Relaxed structures: InAs

Films of InAs with (11-20) faces were cut to different thicknesses. Each has the bulk's composition, and bare surfaces. The in-plane lattice was held at the bulk's, and all atoms relaxed.

The (11-20) surface of InAs (P63mc), 4.3 Å film, relaxed in r2SCAN (VASP):
8
Lattice="7.0839 0 0 0 7.4673 0 0 0 15.1491" pbc="T T F"
As 4.555 1.175 6.245
As 1.013 6.292 6.245
In 6.953 0.945 7.238
In 3.411 6.522 7.238
In 3.411 2.788 7.911
In 6.953 4.679 7.911
As 1.013 2.559 8.904
As 4.555 4.909 8.904

The (11-20) surface of InAs (P63mc), 4.3 Å film, relaxed in PBEsol (VASP):
8
Lattice="7.0625 0 0 0 7.444 0 0 0 15.1491" pbc="T T F"
As 4.544 1.151 6.234
As 1.013 6.293 6.234
In 6.929 0.953 7.259
In 3.398 6.491 7.259
In 3.398 2.769 7.89
In 6.929 4.675 7.89
As 1.013 2.571 8.915
As 4.544 4.873 8.915

The (11-20) surface of InAs (P63mc), 4.3 Å film, relaxed in LDA (SIESTA):
8
Lattice="7.0267 0 0 0 7.4065 0 0 0 15.1491" pbc="T T F"
As 4.521 1.147 6.229
As 1.008 6.259 6.229
In 6.894 0.946 7.262
In 3.38 6.46 7.262
In 3.38 2.757 7.887
In 6.894 4.65 7.887
As 1.008 2.556 8.92
As 4.521 4.85 8.92

The (11-20) surface of InAs (P63mc), 6.4 Å film, relaxed in r2SCAN (VASP):
12
Lattice="7.0839 0 0 0 7.4673 0 0 0 17.2983" pbc="T T F"
As 4.448 1.423 6.263
As 0.906 6.045 6.263
In 6.916 0.869 6.878
In 3.374 6.598 6.878
In 3.714 2.407 8.649
As 0.998 2.485 8.649
As 4.54 4.982 8.649
In 0.172 5.06 8.649
In 6.916 0.869 10.42
In 3.374 6.598 10.42
As 4.448 1.423 11.036
As 0.906 6.045 11.036

The (11-20) surface of InAs (P63mc), 6.4 Å film, relaxed in PBEsol (VASP):
12
Lattice="7.0625 0 0 0 7.444 0 0 0 17.2983" pbc="T T F"
As 4.433 1.421 6.261
As 0.902 6.023 6.261
In 6.892 0.861 6.904
In 3.36 6.583 6.904
In 3.707 2.379 8.649
As 1 2.491 8.649
As 4.531 4.953 8.649
In 0.176 5.065 8.649
In 6.892 0.861 10.395
In 3.36 6.583 10.395
As 4.433 1.421 11.038
As 0.902 6.023 11.038

The (11-20) surface of InAs (P63mc), 6.4 Å film, relaxed in LDA (SIESTA):
12
Lattice="7.0267 0 0 0 7.4065 0 0 0 17.2983" pbc="T T F"
As 4.406 1.42 6.268
As 0.893 5.987 6.268
In 6.861 0.864 6.906
In 3.347 6.543 6.906
In 3.687 2.361 8.649
As 0.998 2.485 8.649
As 4.511 4.921 8.649
In 0.173 5.046 8.649
In 6.861 0.864 10.393
In 3.347 6.543 10.393
As 4.406 1.42 11.03
As 0.893 5.987 11.03

The (11-20) surface of InAs (P63mc), 8.6 Å film, relaxed in r2SCAN (VASP):
16
Lattice="7.0839 0 0 0 7.4673 0 0 0 19.4474" pbc="T T F"
As 4.44 1.367 6.248
As 0.898 6.1 6.248
In 6.872 0.858 7.007
In 3.331 6.609 7.007
In 3.649 2.452 8.527
In 0.107 5.015 8.527
As 0.971 2.495 8.683
As 4.513 4.972 8.683
As 4.513 1.238 10.764
As 0.971 6.229 10.764
In 0.107 1.281 10.921
In 3.649 6.186 10.921
In 3.331 2.875 12.44
In 6.872 4.592 12.44
As 0.898 2.366 13.199
As 4.44 5.101 13.199

The (11-20) surface of InAs (P63mc), 8.6 Å film, relaxed in PBEsol (VASP):
16
Lattice="7.0625 0 0 0 7.444 0 0 0 19.4474" pbc="T T F"
As 4.426 1.362 6.252
As 0.895 6.082 6.252
In 6.846 0.848 7.043
In 3.315 6.596 7.043
In 3.64 2.432 8.532
In 0.109 5.012 8.532
As 0.971 2.498 8.69
As 4.502 4.946 8.69
As 4.502 1.224 10.757
As 0.971 6.22 10.757
In 0.109 1.29 10.915
In 3.64 6.154 10.915
In 3.315 2.874 12.405
In 6.846 4.57 12.405
As 0.895 2.36 13.195
As 4.426 5.084 13.195

The (11-20) surface of InAs (P63mc), 8.6 Å film, relaxed in LDA (SIESTA):
16
Lattice="7.0267 0 0 0 7.4065 0 0 0 19.4474" pbc="T T F"
As 4.4 1.367 6.264
As 0.886 6.04 6.264
In 6.813 0.844 7.043
In 3.3 6.562 7.043
In 3.622 2.416 8.543
In 0.109 4.99 8.543
As 0.968 2.487 8.692
As 4.481 4.919 8.692
As 4.481 1.216 10.755
As 0.968 6.19 10.755
In 0.109 1.287 10.905
In 3.622 6.119 10.905
In 3.3 2.859 12.405
In 6.813 4.547 12.405
As 0.886 2.336 13.184
As 4.4 5.07 13.184

The (11-20) surface of InAs (P63mc), 10.7 Å film, relaxed in r2SCAN (VASP):
20
Lattice="7.0839 0 0 0 7.4673 0 0 0 21.5966" pbc="T T F"
As 4.411 1.388 6.265
As 0.869 6.079 6.265
In 6.848 0.849 6.974
In 3.306 6.618 6.974
In 3.636 2.445 8.571
As 0.961 2.506 8.626
In 0.094 5.022 8.571
As 4.503 4.961 8.626
In 0.082 1.261 10.798
As 4.495 1.257 10.798
As 0.953 6.21 10.798
In 3.624 6.206 10.798
In 3.636 2.445 13.026
As 0.961 2.506 12.971
In 0.094 5.022 13.026
As 4.503 4.961 12.971
In 6.848 0.849 14.623
In 3.306 6.618 14.623
As 4.411 1.388 15.332
As 0.869 6.079 15.332

The (11-20) surface of InAs (P63mc), 10.7 Å film, relaxed in PBEsol (VASP):
20
Lattice="7.0625 0 0 0 7.444 0 0 0 21.5966" pbc="T T F"
As 4.396 1.385 6.276
As 0.865 6.059 6.276
In 6.819 0.837 7.015
In 3.288 6.607 7.015
In 3.626 2.426 8.582
As 0.961 2.508 8.634
As 4.492 4.936 8.634
In 0.094 5.018 8.582
As 4.486 1.247 10.798
In 0.088 1.262 10.798
As 0.955 6.197 10.798
In 3.619 6.182 10.798
In 3.626 2.426 13.014
As 0.961 2.508 12.962
As 4.492 4.936 12.962
In 0.094 5.018 13.014
In 6.819 0.837 14.581
In 3.288 6.607 14.581
As 4.396 1.385 15.32
As 0.865 6.059 15.32

The (11-20) surface of InAs (P63mc), 10.7 Å film, relaxed in LDA (SIESTA):
20
Lattice="7.0267 0 0 0 7.4065 0 0 0 21.5966" pbc="T T F"
As 4.37 1.389 6.29
As 0.857 6.018 6.29
In 6.788 0.835 7.02
In 3.275 6.571 7.02
In 3.606 2.412 8.593
As 0.956 2.497 8.644
As 4.47 4.91 8.644
In 0.093 4.995 8.593
As 4.464 1.24 10.798
In 0.088 1.258 10.798
In 3.601 6.149 10.798
As 0.951 6.166 10.798
In 3.606 2.412 13.004
As 0.956 2.497 12.953
As 4.47 4.91 12.953
In 0.093 4.995 13.004
In 6.788 0.835 14.577
In 3.275 6.571 14.577
As 4.37 1.389 15.306
As 0.857 6.018 15.306
